Relaxed structures: Sc3Pt2Al

Films of Sc3Pt2Al with (100) faces were cut to different thicknesses. Each has the bulk's composition, and bare surfaces. Indices refer to the conventional cell of the ordered crystal (Immm). The in-plane lattice was held at the bulk's, and all atoms relaxed.

The (100) surface of Sc3Pt2Al (Immm), 3.5 Å film, relaxed in r2SCAN:
12
Lattice="14.475 0.001 0 -0.0003 4.3579 0 0 0 14.7722" pbc="T T F"
Sc 7.237 2.179 5.523
Sc 4.343 0 6.483
Sc 10.132 0.001 6.483
Al 0 2.179 7.188
Pt 1.651 0 7.355
Pt 12.824 0.001 7.355
Pt 5.586 2.179 7.417
Pt 8.889 2.18 7.417
Al 7.237 0.001 7.585
Sc 2.894 2.179 8.289
Sc 11.581 2.18 8.289
Sc 0 0 9.249

The (100) surface of Sc3Pt2Al (Immm), 3.5 Å film, relaxed in PBEsol:
12
Lattice="14.3836 0.001 0 -0.0003 4.3267 0 0 0 14.7722" pbc="T T F"
Sc 7.192 2.164 5.533
Sc 4.304 0 6.479
Sc 10.08 0.001 6.479
Al 0 2.163 7.17
Pt 1.645 0 7.352
Pt 12.739 0.001 7.352
Pt 5.547 2.164 7.42
Pt 8.836 2.164 7.42
Al 7.192 0.001 7.603
Sc 2.888 2.164 8.293
Sc 11.495 2.164 8.293
Sc 0 0 9.239

The (100) surface of Sc3Pt2Al (Immm), 5.3 Å film, relaxed in r2SCAN:
18
Lattice="14.475 0.001 0 -0.0003 4.3579 0 0 0 16.5445" pbc="T T F"
Al 0 2.179 6.253
Pt 1.753 0 6.451
Pt 12.722 0.001 6.451
Sc 7.237 2.179 6.463
Sc 4.481 0 6.73
Sc 9.994 0.001 6.73
Sc 0 0 8.272
Al 7.237 0.001 8.272
Sc 2.362 2.179 8.272
Pt 5.236 2.179 8.272
Pt 9.239 2.18 8.272
Sc 12.113 2.18 8.272
Sc 4.481 0 9.815
Sc 9.994 0.001 9.815
Pt 1.753 0 10.093
Pt 12.722 0.001 10.093
Sc 7.237 2.179 10.081
Al 0 2.179 10.292

The (100) surface of Sc3Pt2Al (Immm), 5.3 Å film, relaxed in PBEsol:
18
Lattice="14.3836 0.0013 0 -0.0002 4.3267 0 0 0 16.5445" pbc="T T F"
Al 0 2.163 6.26
Pt 1.753 0 6.474
Pt 12.631 0.001 6.474
Sc 7.192 2.164 6.466
Sc 4.453 0 6.743
Sc 9.93 0.001 6.743
Sc 0 0 8.272
Al 7.192 0.001 8.272
Sc 2.36 2.164 8.272
Pt 5.215 2.164 8.272
Pt 9.168 2.164 8.272
Sc 12.023 2.164 8.272
Sc 4.453 0 9.801
Sc 9.93 0.001 9.801
Pt 1.753 0 10.071
Pt 12.631 0.001 10.071
Sc 7.192 2.164 10.079
Al 0 2.163 10.284

The (100) surface of Sc3Pt2Al (Immm), 7.1 Å film, relaxed in r2SCAN:
24
Lattice="14.475 0.001 0 -0.0003 4.3579 0 0 0 18.3167" pbc="T T F"
Sc 7.237 2.179 6.188
Al 0 2.179 6.373
Pt 1.59 0 6.566
Sc 4.322 0 6.635
Sc 10.153 0.001 6.635
Pt 12.885 0.001 6.566
Pt 5.212 2.179 7.892
Pt 9.263 2.18 7.892
Al 7.237 0.001 7.989
Sc 2.427 2.179 8.264
Sc 12.048 2.18 8.264
Sc 0 0 8.538
Sc 7.237 2.179 9.779
Sc 4.811 0 10.053
Sc 9.664 0.001 10.053
Al 0 2.179 10.328
Pt 2.025 0 10.425
Pt 12.45 0.001 10.425
Sc 2.915 2.179 11.681
Sc 11.56 2.18 11.681
Pt 5.647 2.179 11.751
Pt 8.827 2.18 11.751
Al 7.237 0.001 11.944
Sc 0 0 12.129

The (100) surface of Sc3Pt2Al (Immm), 7.1 Å film, relaxed in PBEsol:
24
Lattice="14.3836 0.0013 0 -0.0002 4.3267 0 0 0 18.3167" pbc="T T F"
Sc 7.192 2.164 6.205
Al 0 2.163 6.406
Pt 1.593 0 6.598
Sc 4.297 0 6.645
Sc 10.087 0.001 6.645
Pt 12.791 0.001 6.598
Pt 5.183 2.164 7.909
Pt 9.2 2.164 7.909
Al 7.192 0.001 7.997
Sc 2.415 2.164 8.286
Sc 11.968 2.164 8.286
Sc 0 0 8.551
Sc 7.192 2.164 9.766
Sc 4.777 0 10.031
Sc 9.607 0.001 10.031
Al 0 2.163 10.32
Pt 2.008 0 10.407
Pt 12.375 0.001 10.407
Sc 2.895 2.164 11.671
Pt 5.599 2.164 11.719
Pt 8.785 2.164 11.719
Sc 11.488 2.164 11.671
Al 7.192 0.001 11.911
Sc 0 0 12.111
